Relaxed structures: Al4P3As

In Al4P3As, one Al atom in 16 (next to 1 As and 3 P) was replaced by Hg or Pb. All runs used one cell of 32 atoms, in which the atoms and the lattice relaxed.

Hg substituting for Al (next to 1 As and 3 P) in Al4P3As (Amm2), 1 in 16, spin-polarized, relaxed in PBE (Quantum ESPRESSO):
32
Lattice="-7.842 0 0 3.921 -7.8958 0.0185 0 -0.0261 11.2498" pbc="T T T"
Al -3.912 -0.026 0.023
Al -0.009 -0.026 0.023
Al -3.928 -3.942 0.093
Al 0.007 -3.942 0.093
P -3.918 -5.931 1.419
P -0.003 -5.931 1.419
P -3.915 -1.975 1.437
P -0.006 -1.975 1.437
Al -1.96 -5.881 2.806
Al 1.96 -5.878 2.794
Al -1.96 -2.059 2.795
Al -5.881 -1.992 2.787
As -1.96 -7.886 4.24
P -1.96 -3.962 4.241
P -5.881 -3.92 4.18
As -1.96 -0.027 4.165
Al -3.948 -3.933 5.601
Al 0.027 -3.933 5.601
Al -3.897 -0.024 5.673
Al -0.024 -0.024 5.673
P -4.044 -5.915 6.93
P 0.123 -5.915 6.93
P -3.923 -1.986 7.037
P 0.002 -1.986 7.037
Hg -1.96 -6.046 8.423
Al -5.881 -1.964 8.431
Al -1.96 -1.936 8.419
Al 1.96 -5.986 8.454
P 1.96 -7.909 9.871
As 1.96 -3.98 9.855
As -1.96 -3.868 9.915
P -5.881 -0.148 9.954

Pb substituting for Al (next to 1 As and 3 P) in Al4P3As (Amm2), 1 in 16, relaxed in PBE (Quantum ESPRESSO):
32
Lattice="-7.9409 0 0 3.9704 -7.9201 0.0142 0 -0.0201 11.2234" pbc="T T T"
Al -3.943 -0.035 0.045
Al -0.027 -0.035 0.045
Al -4.001 -3.949 0.105
Al 0.031 -3.949 0.105
P -3.966 -5.95 1.423
P -0.004 -5.95 1.423
P -3.967 -1.986 1.447
P -0.004 -1.986 1.447
Al -1.985 -5.904 2.804
Al 1.985 -5.902 2.784
Al -1.985 -2.084 2.784
Al -5.956 -1.974 2.778
P -5.956 -3.917 4.149
As -1.985 -0.049 4.136
As -1.985 -7.905 4.248
P -1.985 -3.981 4.246
Al -4.015 -3.927 5.566
Al 0.044 -3.927 5.566
Al -3.927 -0.033 5.621
Al -0.043 -0.033 5.621
P -4.22 -5.931 6.85
P 0.249 -5.931 6.85
P -3.974 -1.984 7.022
P 0.003 -1.984 7.022
Pb -1.985 -6.01 8.35
Al 1.985 -5.998 8.429
Al -5.956 -1.998 8.408
Al -1.985 -1.909 8.392
As 1.985 -4.002 9.837
P 1.985 -7.92 9.851
As -1.985 -3.782 9.97
P -5.956 -0.235 10.001
